Relaxed structures from a DFT study of Cu on Si's site in Si (Fd-3m)

They can include metastable forms and reference structures, such as a clean host or a free molecule. Learned potentials proposed many of the starting structures, and made any amorphous part.

A periodic cell (CuSi53, charge -3), relaxed in r2SCAN:
54
Lattice="8.1665 -8.1665 0 8.1665 0 8.1665 0 -8.1665 8.1665" pbc="T T T"
Si 7.55 -6.18 1.947
Si 1.999 -0.63 1.947
Si 4.768 -3.408 2.04
Si 8.914 -10.177 3.372
Si 6.152 -7.413 3.369
Si 3.402 -4.761 3.435
Si 7.494 -8.833 4.703
Si 10.202 -6.13 4.708
Si 4.753 -6.157 4.776
Si 2.007 -3.408 4.776
Si 7.514 -3.396 4.775
Si 4.77 -0.651 4.774
Si 6.14 -10.194 6.101
Si 11.584 -10.225 6.127
Si 8.848 -7.485 6.108
Si 6.104 -4.748 6.127
Si 8.897 -12.963 6.165
Si 3.368 -7.437 6.166
Si 7.479 -11.587 7.467
Si 4.746 -8.855 7.467
Si 10.213 -8.849 7.477
Si 7.482 -6.121 7.475
Si 12.949 -6.112 7.467
Si 4.76 -3.404 7.531
Si 10.216 -3.38 7.467
Si 1.931 -6.236 7.582
Si 7.589 -0.573 7.568
Si 11.522 -12.976 8.785
Si 8.844 -10.221 8.847
Si 14.336 -10.162 8.779
Si 6.109 -7.487 8.846
Si 11.583 -7.479 8.846
Si 8.85 -4.749 8.844
Cu 8.849 -15.665 8.896
Si 6.135 -12.938 8.89
Si 3.405 -10.208 8.89
Si 10.206 -11.605 10.199
Si 7.484 -8.847 10.208
Si 12.974 -8.837 10.193
Si 4.725 -6.127 10.198
Si 10.209 -6.12 10.209
Si 7.494 -3.358 10.193
Si 11.546 -15.716 11.542
Si 8.783 -12.953 11.542
Si 14.304 -12.934 11.539
Si 11.567 -10.195 11.54
Si 6.123 -10.209 11.598
Si 8.847 -7.485 11.591
Si 12.935 -11.566 12.9
Si 10.219 -8.854 12.949
Si 7.479 -6.113 12.95
Si 14.319 -15.697 14.326
Si 11.559 -12.936 14.268
Si 8.797 -10.175 14.325

A periodic cell (CuSi53, charge -1), relaxed in r2SCAN:
54
Lattice="8.1665 -8.1665 0 8.1665 0 8.1665 0 -8.1665 8.1665" pbc="T T T"
Si 4.762 -3.404 2.016
Si 7.605 -6.249 2.091
Si 1.93 -0.55 2.085
Si 8.846 -10.19 3.402
Si 6.132 -7.488 3.409
Si 3.403 -4.761 3.389
Si 7.473 -8.86 4.787
Si 4.759 -6.128 4.756
Si 10.226 -6.105 4.792
Si 2.035 -3.406 4.753
Si 7.485 -3.401 4.752
Si 4.765 -0.681 4.751
Si 8.893 -12.951 6.121
Si 11.579 -10.222 6.114
Si 8.849 -7.486 6.13
Si 3.384 -7.441 6.118
Si 6.111 -4.753 6.116
Si 6.113 -10.222 6.152
Si 7.509 -11.597 7.478
Si 10.218 -8.855 7.479
Si 4.739 -8.825 7.476
Si 1.996 -6.181 7.537
Si 7.479 -6.116 7.478
Si 12.96 -6.146 7.478
Si 4.763 -3.401 7.505
Si 10.187 -3.371 7.479
Si 7.532 -0.624 7.527
Cu 8.841 -15.65 8.778
Si 6.203 -13.008 8.849
Si 11.551 -12.95 8.785
Si 8.857 -10.222 8.849
Si 14.313 -10.184 8.781
Si 3.327 -10.127 8.847
Si 6.112 -7.476 8.848
Si 11.582 -7.493 8.848
Si 8.839 -4.751 8.847
Si 10.227 -11.593 10.195
Si 12.959 -8.86 10.193
Si 7.488 -8.845 10.191
Si 4.743 -6.106 10.196
Si 10.205 -6.127 10.193
Si 7.475 -3.371 10.191
Si 6.122 -10.212 11.55
Si 11.563 -15.642 11.576
Si 8.855 -12.942 11.572
Si 14.3 -12.928 11.556
Si 11.57 -10.203 11.557
Si 8.846 -7.487 11.568
Si 12.933 -11.568 12.921
Si 10.21 -8.847 12.935
Si 7.487 -6.122 12.935
Si 14.305 -15.696 14.276
Si 11.586 -12.913 14.322
Si 8.802 -10.19 14.28

A periodic cell (CuSi53, charge -1, atomic moments summing to 1 μB), relaxed in r2SCAN:
54
Lattice="8.1665 -8.1665 0 8.1665 0 8.1665 0 -8.1665 8.1665" pbc="T T T"
Si 7.513 -6.169 1.971
Si 4.764 -3.401 2.044
Si 2.001 -0.647 1.971
Si 8.87 -10.192 3.367
Si 6.138 -7.462 3.369
Si 3.402 -4.763 3.414
Si 7.49 -8.842 4.724
Si 10.204 -6.13 4.726
Si 4.766 -6.139 4.761
Si 2.028 -3.401 4.763
Si 7.499 -3.4 4.764
Si 4.765 -0.667 4.764
Si 6.136 -10.199 6.108
Si 11.572 -10.209 6.118
Si 8.846 -7.486 6.106
Si 6.123 -4.762 6.118
Si 8.893 -12.948 6.158
Si 3.388 -7.438 6.158
Si 7.496 -11.569 7.468
Si 4.766 -8.838 7.466
Si 10.206 -8.844 7.475
Si 7.489 -6.126 7.475
Si 12.927 -6.127 7.47
Si 4.763 -3.403 7.484
Si 10.206 -3.404 7.471
Si 2.032 -6.141 7.583
Si 7.494 -0.666 7.597
Cu 8.854 -15.644 8.792
Si 6.129 -12.932 8.833
Si 11.579 -12.92 8.825
Si 3.401 -10.201 8.833
Si 8.848 -10.206 8.849
Si 14.277 -10.221 8.831
Si 6.127 -7.485 8.849
Si 11.569 -7.486 8.849
Si 8.847 -4.764 8.85
Si 10.215 -11.571 10.201
Si 12.933 -8.852 10.205
Si 7.492 -8.84 10.212
Si 4.762 -6.117 10.201
Si 10.206 -6.127 10.212
Si 7.481 -3.399 10.204
Si 11.554 -15.672 11.531
Si 8.828 -12.948 11.53
Si 14.304 -12.943 11.579
Si 6.127 -10.204 11.579
Si 11.556 -10.196 11.579
Si 8.849 -7.485 11.594
Si 12.932 -11.567 12.919
Si 10.209 -8.838 12.967
Si 7.494 -6.126 12.967
Si 14.312 -15.685 14.328
Si 11.561 -12.937 14.271
Si 8.816 -10.184 14.329

A periodic cell (CuSi53, charge +1), relaxed in r2SCAN:
54
Lattice="8.1665 -8.1665 0 8.1665 0 8.1665 0 -8.1665 8.1665" pbc="T T T"
Si 7.483 -6.129 1.978
Si 2.045 -0.675 1.979
Si 4.772 -3.393 2.069
Si 8.851 -10.191 3.354
Si 6.137 -7.481 3.357
Si 3.406 -4.76 3.405
Si 7.502 -8.831 4.731
Si 10.208 -6.125 4.735
Si 4.777 -6.117 4.764
Si 2.05 -3.394 4.769
Si 7.49 -3.392 4.774
Si 4.77 -0.676 4.772
Si 6.15 -10.183 6.106
Si 11.567 -10.193 6.12
Si 8.854 -7.479 6.105
Si 6.14 -4.765 6.12
Si 8.895 -12.933 6.183
Si 3.405 -7.431 6.18
Si 7.515 -11.531 7.482
Si 4.803 -8.817 7.479
Si 10.208 -8.831 7.48
Si 7.502 -6.123 7.48
Si 12.907 -6.13 7.485
Si 4.769 -3.398 7.462
Si 10.203 -3.424 7.487
Si 2.111 -6.066 7.645
Si 7.427 -0.729 7.667
Cu 8.864 -15.638 8.724
Si 6.122 -12.906 8.781
Si 3.428 -10.208 8.781
Si 11.636 -12.862 8.883
Si 14.23 -10.269 8.893
Si 8.863 -10.182 8.863
Si 6.151 -7.469 8.862
Si 11.559 -7.485 8.862
Si 8.848 -4.773 8.862
Si 10.233 -11.526 10.225
Si 12.901 -8.855 10.228
Si 7.509 -8.823 10.226
Si 4.806 -6.099 10.225
Si 10.204 -6.129 10.227
Si 7.48 -3.431 10.228
Si 11.568 -15.637 11.519
Si 8.864 -12.936 11.516
Si 14.318 -12.942 11.631
Si 6.141 -10.191 11.571
Si 11.556 -10.181 11.632
Si 8.856 -7.476 11.614
Si 12.94 -11.56 12.95
Si 10.206 -8.812 13.008
Si 7.516 -6.13 13.008
Si 11.562 -12.936 14.271
Si 14.314 -15.671 14.351
Si 8.835 -10.179 14.354

A periodic cell (CuSi53, charge -2, atomic moments summing to 0.5 μB), relaxed in r2SCAN:
54
Lattice="8.1665 -8.1665 0 8.1665 0 8.1665 0 -8.1665 8.1665" pbc="T T T"
Si 7.574 -6.211 2.024
Si 4.763 -3.405 2.026
Si 1.963 -0.589 2.028
Si 8.88 -10.189 3.392
Si 6.143 -7.454 3.393
Si 3.405 -4.761 3.412
Si 7.485 -8.848 4.747
Si 4.756 -6.143 4.766
Si 10.216 -6.117 4.753
Si 2.023 -3.41 4.767
Si 7.5 -3.398 4.763
Si 4.769 -0.667 4.762
Si 8.893 -12.958 6.143
Si 6.126 -10.207 6.128
Si 11.583 -10.223 6.122
Si 8.848 -7.484 6.121
Si 3.376 -7.441 6.142
Si 6.109 -4.751 6.121
Si 7.492 -11.593 7.473
Si 10.215 -8.852 7.478
Si 4.741 -8.841 7.472
Si 7.48 -6.117 7.478
Si 12.955 -6.128 7.471
Si 4.762 -3.405 7.52
Si 10.203 -3.374 7.473
Si 7.557 -0.601 7.54
Si 1.963 -6.209 7.556
Cu 8.843 -15.662 8.835
Si 11.535 -12.965 8.786
Si 8.848 -10.22 8.846
Si 14.325 -10.172 8.78
Si 6.112 -7.484 8.846
Si 11.583 -7.485 8.845
Si 8.848 -4.749 8.846
Si 6.167 -12.972 8.87
Si 3.364 -10.166 8.872
Si 10.213 -11.598 10.195
Si 7.486 -8.847 10.2
Si 12.966 -8.846 10.191
Si 4.735 -6.119 10.195
Si 10.21 -6.122 10.201
Si 7.486 -3.365 10.19
Si 14.3 -12.929 11.545
Si 11.569 -10.199 11.545
Si 11.557 -15.677 11.564
Si 8.821 -12.947 11.56
Si 6.122 -10.212 11.573
Si 8.847 -7.485 11.577
Si 12.934 -11.564 12.91
Si 10.215 -8.85 12.939
Si 7.482 -6.117 12.938
Si 14.312 -15.695 14.298
Si 11.574 -12.922 14.296
Si 8.802 -10.184 14.3

A periodic cell (CuSi53, atomic moments summing to 0.5 μB), relaxed in r2SCAN:
54
Lattice="8.1665 -8.1665 0 8.1665 0 8.1665 0 -8.1665 8.1665" pbc="T T T"
Si 7.541 -6.183 2.034
Si 4.771 -3.395 2.049
Si 1.991 -0.616 2.034
Si 8.853 -10.188 3.385
Si 6.138 -7.48 3.388
Si 3.409 -4.757 3.402
Si 7.493 -8.84 4.764
Si 4.774 -6.117 4.765
Si 10.218 -6.114 4.767
Si 2.048 -3.395 4.766
Si 7.493 -3.392 4.769
Si 4.771 -0.674 4.767
Si 6.137 -10.197 6.134
Si 11.577 -10.202 6.124
Si 8.854 -7.478 6.125
Si 6.131 -4.755 6.124
Si 8.9 -12.934 6.157
Si 3.403 -7.429 6.154
Si 7.517 -11.557 7.486
Si 4.778 -8.815 7.484
Si 10.217 -8.84 7.487
Si 7.495 -6.114 7.487
Si 12.933 -6.134 7.488
Si 4.77 -3.396 7.489
Si 10.199 -3.397 7.49
Si 2.061 -6.115 7.593
Si 7.478 -0.676 7.602
Cu 8.86 -15.639 8.75
Si 6.164 -12.95 8.819
Si 11.599 -12.902 8.842
Si 3.385 -10.166 8.818
Si 14.273 -10.225 8.846
Si 8.863 -10.196 8.863
Si 6.137 -7.468 8.863
Si 11.573 -7.487 8.862
Si 8.847 -4.758 8.863
Si 10.233 -11.555 10.216
Si 12.931 -8.855 10.219
Si 7.505 -8.828 10.217
Si 4.78 -6.099 10.217
Si 10.209 -6.124 10.217
Si 7.479 -3.399 10.219
Si 8.861 -12.937 11.547
Si 11.567 -15.638 11.551
Si 14.311 -12.931 11.603
Si 6.136 -10.197 11.566
Si 11.566 -10.19 11.603
Si 8.856 -7.476 11.6
Si 12.94 -11.56 12.945
Si 10.213 -8.824 12.98
Si 7.507 -6.121 12.98
Si 14.311 -15.677 14.32
Si 11.575 -12.923 14.3
Si 8.825 -10.183 14.324

A periodic cell (CuSi127, charge -1), relaxed in r2SCAN:
128
Lattice="10.8887 -10.8887 0 10.8887 0 10.8887 0 -10.8887 10.8887" pbc="T T T"
Si 7.528 -6.168 2.025
Si 4.723 -3.359 2.025
Si 10.33 -8.993 2.096
Si 1.925 -0.529 2.095
Si 11.56 -12.903 3.404
Si 8.853 -10.223 3.416
Si 6.136 -7.491 3.393
Si 3.396 -4.748 3.391
Si 4.769 -6.116 4.742
Si 7.481 -3.411 4.74
Si 10.193 -11.583 4.796
Si 7.489 -8.853 4.762
Si 12.949 -8.828 4.8
Si 10.218 -6.133 4.757
Si 2.033 -3.392 4.756
Si 4.763 -0.672 4.762
Si 11.572 -15.646 6.119
Si 14.289 -12.927 6.12
Si 6.131 -10.207 6.119
Si 11.57 -10.207 6.133
Si 3.411 -7.477 6.108
Si 8.85 -7.488 6.12
Si 6.125 -4.764 6.117
Si 8.837 -12.943 6.153
Si 10.209 -14.306 7.499
Si 7.475 -11.569 7.497
Si 12.932 -11.569 7.491
Si 4.771 -8.845 7.464
Si 10.209 -8.844 7.491
Si 15.667 -8.843 7.498
Si 2.042 -6.125 7.469
Si 7.488 -6.125 7.481
Si 12.933 -6.107 7.5
Si 4.762 -3.402 7.481
Si 10.207 -3.404 7.467
Si 7.477 -0.683 7.461
Si 11.618 -18.396 8.84
Si 14.295 -15.661 8.84
Si 17.018 -12.935 8.839
Si 3.398 -10.162 8.828
Si 6.12 -7.481 8.839
Si 8.843 -4.756 8.84
Si 8.857 -15.675 8.866
Si 6.109 -12.924 8.864
Si 11.573 -12.936 8.852
Si 8.843 -10.205 8.852
Si 14.298 -10.209 8.852
Si 11.569 -7.477 8.853
Si 10.239 -17.053 10.204
Si 7.488 -14.294 10.206
Si 12.935 -14.302 10.206
Si 10.21 -11.569 10.207
Si 15.661 -11.573 10.206
Si 4.736 -11.54 10.2
Si 2.026 -8.889 10.239
Si 18.407 -8.875 10.2
Si 7.48 -8.841 10.206
Si 12.932 -8.845 10.206
Si 4.768 -6.123 10.213
Si 10.206 -6.112 10.207
Si 15.654 -6.12 10.206
Si 7.483 -3.404 10.212
Si 12.901 -3.361 10.204
Si 10.223 -0.639 10.233
Cu 11.567 -21.098 11.471
Si 14.287 -18.386 11.521
Si 19.742 -12.917 11.518
Si 8.947 -18.48 11.57
Si 6.126 -15.652 11.567
Si 11.577 -15.669 11.57
Si 17.014 -15.652 11.553
Si 8.848 -12.932 11.571
Si 14.297 -12.936 11.566
Si 3.306 -12.823 11.569
Si 6.114 -10.2 11.57
Si 11.57 -10.207 11.57
Si 17.027 -10.214 11.57
Si 8.844 -7.479 11.566
Si 14.293 -7.483 11.571
Si 11.563 -4.745 11.57
Si 12.944 -17.038 12.918
Si 10.215 -14.299 12.921
Si 15.658 -14.297 12.927
Si 7.482 -11.564 12.921
Si 12.935 -11.573 12.925
Si 18.392 -11.582 12.92
Si 15.658 -8.851 12.922
Si 4.752 -8.83 12.921
Si 10.206 -8.842 12.925
Si 7.485 -6.114 12.927
Si 12.926 -6.116 12.921
Si 10.198 -3.374 12.917
Si 14.289 -21.076 14.307
Si 11.583 -18.398 14.295
Si 17.013 -18.371 14.286
Si 8.855 -15.668 14.279
Si 14.29 -15.661 14.284
Si 19.741 -15.639 14.284
Si 6.114 -12.923 14.28
Si 11.57 -12.934 14.288
Si 17.019 -12.929 14.286
Si 8.846 -10.207 14.288
Si 14.294 -10.208 14.288
Si 11.57 -7.481 14.288
Si 12.935 -14.294 15.647
Si 10.208 -11.57 15.646
Si 15.656 -11.571 15.648
Si 7.487 -8.842 15.648
Si 12.931 -8.846 15.646
Si 10.207 -6.118 15.647
Si 15.657 -17.01 15.655
Si 18.375 -14.291 15.654
Si 17.009 -21.094 17.006
Si 14.306 -18.357 17.044
Si 19.746 -18.379 17.015
Si 11.57 -15.658 17.007
Si 17.016 -15.65 17.022
Si 8.838 -12.94 16.994
Si 14.285 -12.923 17.015
Si 11.569 -10.208 17.01
Si 18.382 -17.018 18.377
Si 15.649 -14.284 18.377
Si 12.926 -11.562 18.384
Si 10.214 -8.852 18.384
Si 19.739 -21.142 19.711
Si 11.521 -12.91 19.724
Si 17.034 -18.378 19.753
Si 14.285 -15.626 19.756

A periodic cell (CuSi127, charge +1), relaxed in r2SCAN:
128
Lattice="10.8887 -10.8887 0 10.8887 0 10.8887 0 -10.8887 10.8887" pbc="T T T"
Si 10.21 -8.872 1.975
Si 7.487 -6.123 2.046
Si 4.767 -3.4 2.046
Si 2.029 -0.667 1.975
Si 11.559 -12.912 3.347
Si 8.857 -10.219 3.353
Si 6.123 -7.491 3.389
Si 3.398 -4.764 3.388
Si 10.21 -11.568 4.739
Si 7.492 -8.848 4.743
Si 12.93 -8.848 4.738
Si 10.212 -6.132 4.739
Si 2.041 -3.394 4.741
Si 4.76 -0.677 4.741
Si 4.765 -6.123 4.757
Si 7.49 -3.4 4.759
Si 11.572 -15.65 6.119
Si 8.853 -12.926 6.11
Si 14.284 -12.919 6.1
Si 6.129 -10.205 6.119
Si 11.57 -10.208 6.099
Si 3.408 -7.482 6.126
Si 8.859 -7.494 6.1
Si 6.128 -4.762 6.112
Si 10.213 -14.285 7.474
Si 7.494 -11.565 7.473
Si 12.927 -11.563 7.471
Si 4.77 -8.838 7.489
Si 10.215 -8.85 7.471
Si 15.647 -8.847 7.474
Si 2.051 -6.125 7.494
Si 7.496 -6.128 7.465
Si 12.931 -6.129 7.475
Si 4.76 -3.395 7.465
Si 10.202 -3.395 7.498
Si 7.489 -0.687 7.494
Si 8.856 -15.646 8.838
Si 14.297 -15.64 8.839
Si 6.135 -12.923 8.838
Si 11.573 -12.926 8.837
Si 17.004 -12.931 8.841
Si 8.853 -10.205 8.837
Si 14.289 -10.209 8.837
Si 6.14 -7.48 8.839
Si 11.569 -7.488 8.837
Si 8.848 -4.772 8.842
Si 11.603 -18.389 8.891
Si 3.399 -10.173 8.884
Si 10.226 -17 10.202
Si 7.497 -14.283 10.201
Si 12.935 -14.282 10.201
Si 4.783 -11.553 10.2
Si 10.215 -11.563 10.198
Si 15.644 -11.57 10.202
Si 18.358 -8.856 10.203
Si 7.498 -8.842 10.201
Si 12.928 -8.849 10.199
Si 4.8 -6.091 10.191
Si 10.209 -6.132 10.202
Si 15.647 -6.129 10.201
Si 7.453 -3.435 10.192
Si 12.922 -3.415 10.204
Si 2.104 -8.801 10.338
Si 10.145 -0.731 10.354
Cu 11.574 -21.091 11.433
Si 8.848 -18.372 11.524
Si 6.127 -15.65 11.54
Si 3.409 -12.927 11.524
Si 14.36 -18.308 11.572
Si 17.014 -15.652 11.576
Si 11.579 -15.64 11.569
Si 19.665 -12.999 11.584
Si 8.856 -12.922 11.564
Si 14.29 -12.928 11.572
Si 6.14 -10.198 11.569
Si 11.571 -10.207 11.567
Si 17.002 -10.215 11.569
Si 8.851 -7.487 11.572
Si 14.287 -7.49 11.564
Si 11.563 -4.773 11.569
Si 12.95 -16.991 12.926
Si 10.218 -14.279 12.925
Si 15.65 -14.289 12.933
Si 7.5 -11.56 12.925
Si 12.931 -11.565 12.932
Si 18.346 -11.587 12.933
Si 15.643 -8.852 12.926
Si 4.791 -8.826 12.927
Si 10.213 -8.847 12.932
Si 7.491 -6.126 12.933
Si 12.926 -6.134 12.926
Si 10.193 -3.427 12.932
Si 14.278 -21.082 14.234
Si 11.584 -18.397 14.228
Si 17.032 -18.371 14.308
Si 19.735 -15.668 14.309
Si 8.856 -15.647 14.277
Si 14.294 -15.638 14.307
Si 6.133 -12.922 14.278
Si 11.572 -12.923 14.298
Si 16.995 -12.934 14.31
Si 8.856 -10.206 14.299
Si 14.287 -10.207 14.299
Si 11.571 -7.49 14.299
Si 15.657 -17.009 15.654
Si 12.932 -14.275 15.667
Si 18.373 -14.294 15.655
Si 10.216 -11.562 15.664
Si 15.639 -11.566 15.67
Si 7.504 -8.846 15.668
Si 12.929 -8.848 15.664
Si 10.211 -6.139 15.669
Si 17.014 -21.094 17.008
Si 14.289 -18.377 16.997
Si 19.754 -18.389 17.048
Si 11.574 -15.652 17.008
Si 17.015 -15.652 17.02
Si 8.849 -12.928 17.015
Si 14.277 -12.913 17.048
Si 11.572 -10.206 17.036
Si 18.38 -17.014 18.38
Si 15.653 -14.287 18.38
Si 12.919 -11.547 18.429
Si 10.229 -8.861 18.429
Si 17.007 -18.377 19.725
Si 14.288 -15.656 19.726
Si 19.751 -21.119 19.781
Si 11.55 -12.906 19.787

A periodic cell (CuSi127, charge -2, atomic moments summing to 0.5 μB), relaxed in r2SCAN:
128
Lattice="10.8887 -10.8887 0 10.8887 0 10.8887 0 -10.8887 10.8887" pbc="T T T"
Si 10.302 -8.948 2.038
Si 7.509 -6.149 2.03
Si 4.741 -3.38 2.031
Si 1.952 -0.579 2.041
Si 11.59 -12.91 3.397
Si 8.863 -10.19 3.399
Si 6.13 -7.49 3.402
Si 3.399 -4.758 3.402
Si 10.202 -11.576 4.758
Si 7.488 -8.858 4.761
Si 12.939 -8.839 4.76
Si 4.763 -6.126 4.758
Si 10.219 -6.129 4.761
Si 2.032 -3.4 4.761
Si 7.485 -3.405 4.757
Si 4.763 -0.671 4.763
Si 11.579 -15.651 6.123
Si 8.848 -12.93 6.131
Si 14.293 -12.932 6.121
Si 6.127 -10.198 6.123
Si 11.569 -10.208 6.113
Si 3.402 -7.487 6.123
Si 8.845 -7.486 6.121
Si 6.124 -4.765 6.126
Si 10.207 -14.301 7.486
Si 7.477 -11.571 7.485
Si 12.929 -11.567 7.481
Si 4.761 -8.857 7.48
Si 10.211 -8.849 7.481
Si 15.663 -8.844 7.486
Si 2.031 -6.13 7.482
Si 7.487 -6.128 7.491
Si 12.934 -6.114 7.487
Si 4.761 -3.402 7.492
Si 10.216 -3.4 7.48
Si 7.486 -0.673 7.479
Si 14.291 -15.663 8.847
Si 11.572 -12.935 8.846
Si 17.021 -12.932 8.847
Si 8.843 -10.206 8.846
Si 14.296 -10.209 8.845
Si 6.115 -7.487 8.847
Si 11.568 -7.481 8.846
Si 8.846 -4.756 8.847
Si 11.614 -18.397 8.854
Si 8.856 -15.668 8.858
Si 6.111 -12.923 8.858
Si 3.386 -10.165 8.851
Si 10.222 -17.05 10.204
Si 7.484 -14.295 10.203
Si 12.928 -14.3 10.21
Si 4.731 -11.556 10.203
Si 10.207 -11.571 10.205
Si 15.661 -11.566 10.21
Si 18.408 -8.86 10.201
Si 7.478 -8.85 10.21
Si 12.932 -8.845 10.205
Si 4.762 -6.128 10.221
Si 10.212 -6.116 10.21
Si 15.656 -6.12 10.202
Si 7.488 -3.401 10.22
Si 12.916 -3.365 10.204
Si 1.995 -8.902 10.254
Si 10.253 -0.625 10.251
Cu 11.571 -21.1 11.525
Si 14.274 -18.395 11.519
Si 17.013 -15.653 11.548
Si 19.754 -12.91 11.517
Si 8.907 -18.437 11.594
Si 6.125 -15.653 11.574
Si 11.572 -15.676 11.569
Si 3.343 -12.868 11.595
Si 8.845 -12.934 11.571
Si 14.296 -12.935 11.567
Si 6.103 -10.206 11.569
Si 11.569 -10.208 11.569
Si 17.035 -10.211 11.569
Si 8.842 -7.481 11.567
Si 14.295 -7.482 11.57
Si 11.567 -4.741 11.569
Si 12.935 -17.046 12.922
Si 10.214 -14.301 12.921
Si 15.661 -14.299 12.927
Si 7.478 -11.564 12.921
Si 12.933 -11.572 12.928
Si 18.406 -11.573 12.922
Si 15.661 -8.851 12.921
Si 4.735 -8.842 12.924
Si 10.206 -8.845 12.928
Si 7.48 -6.115 12.927
Si 12.926 -6.116 12.921
Si 10.206 -3.367 12.921
Si 14.279 -21.114 14.291
Si 11.551 -18.395 14.286
Si 17.007 -18.381 14.279
Si 8.85 -15.66 14.29
Si 14.284 -15.662 14.279
Si 19.746 -15.64 14.278
Si 6.119 -12.928 14.29
Si 11.567 -12.935 14.29
Si 17.023 -12.922 14.279
Si 8.843 -10.21 14.29
Si 14.296 -10.206 14.29
Si 11.571 -7.481 14.29
Si 15.652 -17.014 15.646
Si 18.378 -14.288 15.647
Si 12.933 -14.297 15.651
Si 10.213 -11.565 15.652
Si 15.659 -11.57 15.651
Si 12.925 -8.852 15.652
Si 7.481 -8.845 15.651
Si 10.207 -6.118 15.651
Si 17.012 -21.106 17.012
Si 14.293 -18.372 17.02
Si 19.746 -18.383 17.016
Si 11.561 -15.655 17.011
Si 17.015 -15.651 17.01
Si 8.846 -12.932 17.01
Si 14.283 -12.921 17.017
Si 11.569 -10.209 17.027
Si 18.378 -17.015 18.371
Si 15.65 -14.287 18.371
Si 12.928 -11.567 18.396
Si 10.21 -8.85 18.396
Si 19.75 -21.142 19.736
Si 17.029 -18.381 19.746
Si 14.284 -15.635 19.747
Si 11.523 -12.91 19.741

A periodic cell (CuSi127, atomic moments summing to 0.5 μB), relaxed in r2SCAN:
128
Lattice="10.8887 -10.8887 0 10.8887 0 10.8887 0 -10.8887 10.8887" pbc="T T T"
Si 10.265 -8.933 2.033
Si 7.511 -6.148 2.037
Si 4.742 -3.376 2.037
Si 1.973 -0.606 2.033
Si 11.557 -12.909 3.381
Si 8.856 -10.222 3.388
Si 6.13 -7.486 3.393
Si 3.401 -4.756 3.393
Si 10.214 -6.132 4.747
Si 10.201 -11.575 4.773
Si 7.49 -8.848 4.753
Si 12.938 -8.839 4.772
Si 4.763 -6.124 4.758
Si 2.04 -3.394 4.75
Si 7.49 -3.4 4.756
Si 4.76 -0.675 4.75
Si 11.574 -15.645 6.12
Si 8.845 -12.933 6.136
Si 14.292 -12.927 6.108
Si 6.132 -10.203 6.119
Si 11.569 -10.208 6.12
Si 3.405 -7.484 6.123
Si 8.85 -7.485 6.108
Si 6.127 -4.762 6.11
Si 10.212 -14.295 7.489
Si 7.483 -11.566 7.488
Si 12.934 -11.57 7.478
Si 4.773 -8.842 7.48
Si 10.208 -8.843 7.478
Si 15.657 -8.846 7.488
Si 2.045 -6.122 7.485
Si 7.489 -6.123 7.477
Si 12.931 -6.118 7.49
Si 4.764 -3.401 7.476
Si 10.207 -3.396 7.49
Si 7.486 -0.682 7.485
Si 14.296 -15.649 8.843
Si 11.572 -12.927 8.844
Si 17.012 -12.932 8.842
Si 8.851 -10.205 8.844
Si 14.291 -10.208 8.843
Si 6.13 -7.481 8.843
Si 11.569 -7.486 8.844
Si 8.846 -4.763 8.843
Si 11.609 -18.388 8.866
Si 8.853 -15.657 8.853
Si 6.124 -12.926 8.851
Si 3.401 -10.168 8.857
Si 10.232 -17.021 10.203
Si 7.493 -14.287 10.21
Si 12.933 -14.288 10.205
Si 10.21 -11.568 10.207
Si 15.651 -11.57 10.205
Si 4.763 -11.546 10.2
Si 18.377 -8.864 10.203
Si 7.491 -8.843 10.205
Si 12.932 -8.845 10.206
Si 4.787 -6.103 10.206
Si 10.208 -6.124 10.205
Si 15.649 -6.125 10.21
Si 7.467 -3.42 10.205
Si 12.912 -3.394 10.206
Si 2.074 -8.833 10.283
Si 10.178 -0.692 10.298
Cu 11.577 -21.088 11.439
Si 8.899 -18.427 11.542
Si 14.33 -18.34 11.548
Si 3.354 -12.873 11.542
Si 6.126 -15.65 11.556
Si 11.579 -15.653 11.571
Si 17.016 -15.65 11.565
Si 19.699 -12.963 11.557
Si 8.851 -12.927 11.575
Si 14.292 -12.929 11.571
Si 6.127 -10.198 11.571
Si 11.571 -10.206 11.569
Si 17.014 -10.216 11.572
Si 8.849 -7.483 11.571
Si 14.29 -7.486 11.574
Si 11.561 -4.761 11.573
Si 12.948 -17.013 12.924
Si 10.216 -14.291 12.927
Si 15.654 -14.293 12.931
Si 7.488 -11.562 12.927
Si 12.931 -11.567 12.932
Si 18.367 -11.585 12.931
Si 4.771 -8.827 12.926
Si 10.21 -8.846 12.932
Si 15.654 -8.85 12.928
Si 7.487 -6.121 12.931
Si 12.927 -6.121 12.928
Si 10.194 -3.403 12.929
Si 14.278 -21.078 14.268
Si 11.585 -18.401 14.26
Si 17.022 -18.371 14.3
Si 8.852 -15.656 14.28
Si 19.737 -15.656 14.299
Si 14.293 -15.648 14.298
Si 6.123 -12.925 14.281
Si 11.57 -12.929 14.294
Si 17.005 -12.932 14.301
Si 8.849 -10.206 14.294
Si 14.293 -10.207 14.294
Si 11.57 -7.483 14.294
Si 15.655 -17.011 15.659
Si 12.932 -14.285 15.661
Si 18.376 -14.29 15.657
Si 10.214 -11.563 15.655
Si 15.648 -11.567 15.663
Si 7.494 -8.845 15.662
Si 12.929 -8.848 15.654
Si 10.21 -6.127 15.662
Si 17.01 -21.096 17.009
Si 14.295 -18.369 17.023
Si 19.747 -18.382 17.032
Si 11.57 -15.655 17.009
Si 17.016 -15.65 17.019
Si 8.849 -12.928 17.01
Si 14.283 -12.92 17.032
Si 11.571 -10.206 17.025
Si 18.378 -17.014 18.381
Si 15.652 -14.287 18.381
Si 12.925 -11.553 18.407
Si 10.222 -8.854 18.408
Si 17.017 -18.375 19.74
Si 14.289 -15.645 19.741
Si 19.748 -21.123 19.753
Si 11.543 -12.906 19.762
